Relaxed structures: CsHgInCl6

In CsHgInCl6, every In atom was replaced by Al, Sc or Sb. Each began in the structure of CsHgInCl6, and the atoms and the lattice relaxed within its symmetry.

CsHgInCl6 (P312), relaxed in HSE06 (VASP):
{"group": "P312", "cell": {"a": 6.834, "c": 7.769}, "sites": [["Cl", "6l", 0.3163, 0.0321, 0.6902], ["Cs", "1c", "1/3", "2/3", 0], ["Hg", "1f", "2/3", "1/3", 0.5], ["In", "1b", 0, 0, 0.5]]}

CsHgInCl6 (P312), relaxed in PBEsol (VASP):
{"group": "P312", "cell": {"a": 6.756, "c": 7.653}, "sites": [["Cl", "6l", 0.3176, 0.0304, 0.6935], ["Cs", "1c", "1/3", "2/3", 0], ["Hg", "1f", "2/3", "1/3", 0.5], ["In", "1b", 0, 0, 0.5]]}

CsHgInCl6 (P312), relaxed in SCAN (VASP):
{"group": "P312", "cell": {"a": 6.761, "c": 7.784}, "sites": [["Cl", "6l", 0.3165, 0.0274, 0.6906], ["Cs", "1c", "1/3", "2/3", 0], ["Hg", "1f", "2/3", "1/3", 0.5], ["In", "1b", 0, 0, 0.5]]}

CsHgInCl6 (P312), relaxed in TPSSh (VASP):
{"group": "P312", "cell": {"a": 6.888, "c": 7.793}, "sites": [["Cl", "6l", 0.3161, 0.0345, 0.6908], ["Cs", "1c", "1/3", "2/3", 0], ["Hg", "1f", "2/3", "1/3", 0.5], ["In", "1b", 0, 0, 0.5]]}

CsHgAlCl6 (P312), relaxed in PBEsol (VASP):
{"group": "P312", "cell": {"a": 6.558, "c": 7.594}, "sites": [["Al", "1b", 0, 0, 0.5], ["Cl", "6l", 0.295, 0.016, 0.6815], ["Cs", "1c", "1/3", "2/3", 0], ["Hg", "1f", "2/3", "1/3", 0.5]]}

CsHgAlCl6 (P312), relaxed in r2SCAN (VASP):
{"group": "P312", "cell": {"a": 6.588, "c": 7.723}, "sites": [["Al", "1b", 0, 0, 0.5], ["Cl", "6l", 0.2936, 0.0138, 0.6784], ["Cs", "1c", "1/3", "2/3", 0], ["Hg", "1f", "2/3", "1/3", 0.5]]}

CsHgAlCl6 (P312), relaxed in SCAN (VASP):
{"group": "P312", "cell": {"a": 6.568, "c": 7.728}, "sites": [["Al", "1b", 0, 0, 0.5], ["Cl", "6l", 0.2936, 0.0131, 0.6777], ["Cs", "1c", "1/3", "2/3", 0], ["Hg", "1f", "2/3", "1/3", 0.5]]}

CsHgScCl6 (P312), relaxed in PBEsol (VASP):
{"group": "P312", "cell": {"a": 6.752, "c": 7.541}, "sites": [["Cl", "6l", 0.3129, 0.035, 0.6953], ["Cs", "1c", "1/3", "2/3", 0], ["Hg", "1f", "2/3", "1/3", 0.5], ["Sc", "1b", 0, 0, 0.5]]}

CsHgScCl6 (P312), relaxed in r2SCAN (VASP):
{"group": "P312", "cell": {"a": 6.784, "c": 7.717}, "sites": [["Cl", "6l", 0.3128, 0.0303, 0.6912], ["Cs", "1c", "1/3", "2/3", 0], ["Hg", "1f", "2/3", "1/3", 0.5], ["Sc", "1b", 0, 0, 0.5]]}

CsHgScCl6 (P312), relaxed in SCAN (VASP):
{"group": "P312", "cell": {"a": 6.767, "c": 7.679}, "sites": [["Cl", "6l", 0.3129, 0.0309, 0.6922], ["Cs", "1c", "1/3", "2/3", 0], ["Hg", "1f", "2/3", "1/3", 0.5], ["Sc", "1b", 0, 0, 0.5]]}

CsHgSbCl6 (P312), unstable to distortion according to a learned potential, relaxed in PBEsol (VASP):
{"group": "P312", "cell": {"a": 6.946, "c": 7.56}, "sites": [["Cl", "6l", 0.3318, 0.0432, 0.7031], ["Cs", "1c", "1/3", "2/3", 0], ["Hg", "1f", "2/3", "1/3", 0.5], ["Sb", "1b", 0, 0, 0.5]]}

CsHgSbCl6 (P312), unstable to distortion according to a learned potential, relaxed in r2SCAN (VASP):
{"group": "P312", "cell": {"a": 6.976, "c": 7.71}, "sites": [["Cl", "6l", 0.3306, 0.0403, 0.7], ["Cs", "1c", "1/3", "2/3", 0], ["Hg", "1f", "2/3", "1/3", 0.5], ["Sb", "1b", 0, 0, 0.5]]}

CsHgSbCl6 (P312), unstable to distortion according to a learned potential, relaxed in SCAN (VASP):
{"group": "P312", "cell": {"a": 6.959, "c": 7.656}, "sites": [["Cl", "6l", 0.3317, 0.0418, 0.7022], ["Cs", "1c", "1/3", "2/3", 0], ["Hg", "1f", "2/3", "1/3", 0.5], ["Sb", "1b", 0, 0, 0.5]]}

CsHgSbCl6 (P312), unstable to distortion according to a learned potential, relaxed in TPSSh (VASP):
{"group": "P312", "cell": {"a": 7.087, "c": 7.728}, "sites": [["Cl", "6l", 0.33, 0.0464, 0.6987], ["Cs", "1c", "1/3", "2/3", 0], ["Hg", "1f", "2/3", "1/3", 0.5], ["Sb", "1b", 0, 0, 0.5]]}
